Relaxed structures: Ni2AsSb

A uniaxial stress strained Ni2AsSb along [11-20]. Positive strain is tensile. The atoms and the rest of the lattice relaxed, so that the only stress is the imposed one.

Ni2AsSb (P-6m2), -1.5% uniaxial strain along [11-20], relaxed in PBEsol:
{"group": "Amm2", "cell": {"a": 5.044, "b": 3.705, "c": 6.559}, "sites": [["As", "2b", 0.5, 0, 0.6642], ["Ni", "4c", 0.2616, 0, 0.3331], ["Sb", "2a", 0, 0, 0.0029]]}

Ni2AsSb (P-6m2), +1.5% uniaxial strain along [11-20], relaxed in PBEsol:
{"group": "Amm2", "cell": {"a": 5.0, "b": 3.818, "c": 6.478}, "sites": [["As", "2b", 0.5, 0, 0.3312], ["Ni", "4c", 0.2605, 0, 0.6664], ["Sb", "2a", 0, 0, 0.0027]]}

Ni2AsSb (P-6m2), +3% uniaxial strain along [11-20], relaxed in PBEsol:
{"group": "Amm2", "cell": {"a": 4.979, "b": 3.875, "c": 6.442}, "sites": [["As", "2b", 0.5, 0, 0.3292], ["Ni", "4c", 0.26, 0, 0.6661], ["Sb", "2a", 0, 0, 0.0052]]}

Ni2AsSb (P-6m2), +3% uniaxial strain along [11-20], other dimensions held, relaxed in PBEsol:
{"group": "Amm2", "cell": {"a": 5.023, "b": 3.875, "c": 6.516}, "sites": [["As", "2b", 0.5, 0, 0.3305], ["Ni", "4c", 0.2602, 0, 0.6663], ["Sb", "2a", 0, 0, 0.0037]]}
